Crystal record: Na2Ag2GeSn (P-6m2)

This crystal was modelled from Sr2Zn2GeSn (P-6m2) by replacing Sr by Na, then replacing Zn by Ag.

r2SCAN: meta-GGA DFT (VASP), gave the structure
HSE06: hybrid DFT (our DFT code), relaxed for itself
PBEsol: plane-wave DFT (VASP), relaxed for itself
PBEsol+SOC: plane-wave DFT (our DFT code), relaxed for itself

Computing times, on virtual CPUs of a shared AMD EPYC server
Method | k-points | One run
r2SCAN (VASP) | 10×10×6 | not given
PBEsol (VASP) | 10×10×6 | not given
PBEsol+SOC (our DFT code) | 10×10×6 | 74 s on 1 CPU
r2SCAN+SOC (our DFT code) | 10×10×6 | 1.9 min on 1 CPU
HSE06 (our DFT code) | 8×8×5 | 64 s on 6 CPUs
One run is the wall time to compute the 6-atom cell from scratch, at fixed geometry with those k-points, plus any analysis of its bands, orbitals and charges, which differs between methods.

A machine-learned potential finds that this structure, once disturbed, distorts and gains at least 47 meV per atom. Optical values are for the mean permittivity over polarisations, from direct transitions, broadened by 0.1 eV or more, and lack excitons, local fields and phonons. They have a k-mesh of their own (16×16×10), which can leave them a few per cent off. Free electrons have Gaussian fillings of 0.2 eV here, and an assumed damping of 0.1 eV. In tests on known metals, the reflectance of orange or red light was typically 5 points off, but up to 30 in coloured ones such as copper and gold. In tests on known crystals, the index and extinction at 193 nm were typically 0.1 off, and at times 0.6. HSE06 tends to make a metal's bands too wide and its moments too large, so a GGA is often nearer to measurement. The density of states is a broadened average over interpolated bands, and can be 20% or more from the value at the Fermi level itself.

Property | r2SCAN | HSE06 | PBEsol | PBEsol+SOC
Formation energy (eV/atom) | −0.044 | −0.013 | −0.051 | −0.053
Volume per atom (Å³) | 20.78 | 21.18 | 20.27 | 20.26
Reflectance at 589 nm (%) | 68.9 | n/a | 69.8 | n/a
Refractive index at 589 nm | 1.88 | n/a | 1.96 | n/a
Extinction coefficient at 193 nm | 1.57 | n/a | 1.57 | n/a
Density of states at E_F (states/eV per atom) | 0.39 | 0.28 | 0.37 | 0.37
Highest phonon at Γ (cm⁻¹) | n/a | n/a | n/a | 225

It has no band gap in r2SCAN. It has none in HSE06 either.

At 0 K, PBEsol+SOC finds no imaginary vibration at the zone centre, though the machine-learned potential SevenNet-l3i5 finds it unstable, with imaginary vibration in a supercell of 48 atoms (down to 33i cm⁻¹).

data_Na2Ag2GeSn
_symmetry_space_group_name_H-M 'P-6m2'
_symmetry_Int_Tables_number 187
_cell_length_a 4.796
_cell_length_b 4.796
_cell_length_c 6.259
_cell_angle_alpha 90
_cell_angle_beta 90
_cell_angle_gamma 120
loop_
_atom_site_label
_atom_site_fract_x
_atom_site_fract_y
_atom_site_fract_z
Ag1 0.3333 0.6667 0
Ag2 0.6667 0.3333 0.5
Ge1 0.6667 0.3333 0
Na1 0 0 0.2403
Sn1 0.3333 0.6667 0.5